Ta3Ir4Co (P4/mmm)

This crystal was built from Ta3Ru4Al (P4/mmm) by replacing Ru by Ir, then replacing Al by Co.

Method
VASP relaxed the cell in r2SCAN, with PBE PAW potentials (Co, Ta_pv, Ir), a 450 eV cutoff, Gaussian smearing of 0.1 eV. That geometry also served for PBEsol+SOC (VASP). A copy was also relaxed with PBEsol (VASP).

Computing times, on virtual CPUs of a shared Intel Xeon server
Method | k-points | One run
r2SCAN (VASP) | 13×13×3 | not given
PBEsol (VASP) | 13×13×3 | not given
PBEsol+SOC (VASP) | 13×13×3 | not given
PBEsol+DMFT (w2dynamics) | 12×12×2 | 6.3 min on 8 CPUs
One run is the wall time to compute the 8-atom cell from scratch, at fixed geometry with those k-points, plus any analysis of its bands, orbitals and charges, which differs between methods. DMFT's k-points and times are for primitive cells, which can have fewer atoms, and one run covers its bands and all the iterations of its loop.

r2SCAN tends to overstate a metal's moments. The density of states is a broadened average over interpolated bands, and can be 20% or more from the value at the Fermi level itself. Bulk Ta3Ir4Co was computed with parallel spins. At its relaxed geometry under PBEsol, one antiparallel start ends about 125 meV per magnetic atom higher, and no other order was tried. That test may not hold for r2SCAN, which finds much larger moments.

Properties
Formation energy (eV/atom): r2SCAN gives −0.462, PBEsol gives −0.400
Spin moment per atom (μB): r2SCAN gives 0.36, PBEsol gives 0.29, PBEsol+SOC gives 0.30
Volume per atom (Å³): r2SCAN gives 15.16, PBEsol gives 14.85
Density of states at E_F (states/eV per atom): r2SCAN gives 0.79, PBEsol gives 0.92, PBEsol+SOC gives 0.97

It has no band gap in r2SCAN, and the states at the Fermi level are mainly Ir d, Ta d and Co d. Dynamical mean-field theory (PBEsol+DMFT in w2dynamics; U = 7.3 eV and J = 0.88 eV on Co d) describes the paramagnet at 600 K. Such results depend on U and J. The paramagnet is a metal whose quasiparticles are damped, so its mass enhancement is rough. It has a mass enhancement of 1.8 and unscreened d moments of up to 1.3 μB.

Stability
At 0 K, the machine-learned potential MACE-MPA-0 finds no imaginary vibration in a supercell of 32 atoms.

Structure
{"space_group": "P4/mmm (No. 123)", "abc_angstrom": [2.853, 2.853, 14.905], "angles": [90, 90, 90], "sites": [["Co", "1b", 0, 0, 0.5], ["Ir", "2h", 0.5, 0.5, 0.1295], ["Ir", "2h", 0.5, 0.5, 0.3894], ["Ta", "1a", 0, 0, 0], ["Ta", "2g", 0, 0, 0.2601]]}